Magnetic moments of Fe2NiAs2O8 (P21/c)

The starting structure is that of Fe2NiP2O8 (P21/c), with P replaced by As.

VASP relaxed the atoms and the lattice in PBE+U, with PBE PAW potentials (O, Fe_pv, Ni_pv, As), a 520 eV cutoff, Gaussian smearing of 0.05 eV, U = 5.3 eV on Fe d, U = 6.2 eV on Ni d and 4×5×2 k-points along the computed cell's own vectors. r2SCAN was run once at that geometry, with no U, from the same starting spins. The spins are collinear and spin–orbit coupling is left out, so no moment has an orbital part. An atom's moment is the part within a sphere round it, so the atoms' moments needn't add up to the cell's. In a test, such moments on V to Ni lay typically 0.2 to 0.4 μB from measured ordered moments. In a test, a search of spin orders like the one below ended with antiparallel spins for three in four known antiferromagnets, and with parallel ones for seven in eight ferromagnets.

Computing times, on virtual CPUs of a shared Intel Xeon server
Method | k-points | Work | Runs | Total CPU time
PBE+U (VASP) | 4×5×2 | 1 cell of 26 atoms, relaxed | 7 | 6.4 h
r2SCAN (VASP) | 4×5×2 | 1 cell of 26 atoms, fixed geometry | 1 | 1.9 h
A total includes any relaxation, mostly from another method's geometry, and further runs for band edges, spin states, other properties or references, whose cells and meshes can differ.

The PBE+U formation energy is against the pure elements, each relaxed by the same method but with no U on Fe or Ni. It includes the fitted corrections of Wang et al. (2021) that the Materials Project uses: −0.687 eV for each O, −2.256 eV for each Fe and −2.541 eV for each Ni. In a test on known compounds, such values lay typically 0.05 eV per atom from measured enthalpies, and over 0.18 in one case of ten. It doesn't show whether the crystal is stable against other compounds.

Property | Method and value
Net spin moment of the 26-atom cell | PBE+U gives 0.00 μB, r2SCAN gives 0.00 μB
Formation energy | PBE+U gives −1.660 eV/atom
Volume | PBE+U gives 12.71 Å³ per atom

In PBE+U the state given has antiparallel spins that cancel, and a gap at the computed k-points. Its spins started with sizes of 5 μB on Fe and 3 μB on Ni. The crystal was first relaxed from a start with parallel spins, and two other patterns of signs were then tried at that geometry. The lower lay 11 meV per atom of Fe or Ni below the first state, so it was relaxed in its turn and is the one given. The first had parallel spins, with a net moment of 20.00 μB for this cell. An order that wasn't tried may lie lower. The relaxation kept the symmetry of the atoms and their starting spins. Any distortions of under 0.02 Å were then averaged out.

The crystal is monoclinic (P21/c). Its 26-atom cell in fractional coordinates:
a, b, c = 6.166, 4.953, 10.826 Å; α, β, γ = 90°, 91.7°, 90°
O 0.4886 0.7405 0.1593
O 0.5114 0.2405 0.3407
O 0.5114 0.2595 0.8407
O 0.4886 0.7595 0.6593
O 0.0593 0.6931 0.1837
O 0.9407 0.1931 0.3163
O 0.9407 0.3069 0.8163
O 0.0593 0.8069 0.6837
O 0.2644 0.7976 0.4478
O 0.7356 0.2976 0.0522
O 0.2743 0.2784 0.5995
O 0.7257 0.7784 0.9005
O 0.7257 0.7216 0.4005
O 0.2743 0.2216 0.0995
O 0.2644 0.7024 0.9478
O 0.7356 0.2024 0.5522
Fe 0.2376 0.0166 0.2771
Fe 0.7624 0.5166 0.2229
Fe 0.7624 0.9834 0.7229
Fe 0.2376 0.4834 0.7771
Ni 0.5 0 0
Ni 0.5 0.5 0.5
As 0.2617 0.5664 0.0945
As 0.7383 0.0664 0.4055
As 0.7383 0.4336 0.9055
As 0.2617 0.9336 0.5945

Spin moments in μB, in the same order of atoms:
PBE+U: 0.02 −0.02 0.02 −0.02 0.00 0.00 0.00 0.00 −0.01 0.01 −0.04 0.04 −0.04 0.04 0.01 −0.01 3.75 −3.75 3.75 −3.75 1.79 −1.79 0.00 0.00 0.00 0.00
r2SCAN: 0.02 −0.02 0.02 −0.02 0.00 0.00 0.00 0.00 −0.02 0.02 −0.07 0.07 −0.07 0.07 0.02 −0.02 3.65 −3.65 3.65 −3.65 1.67 −1.67 0.00 0.00 0.00 0.00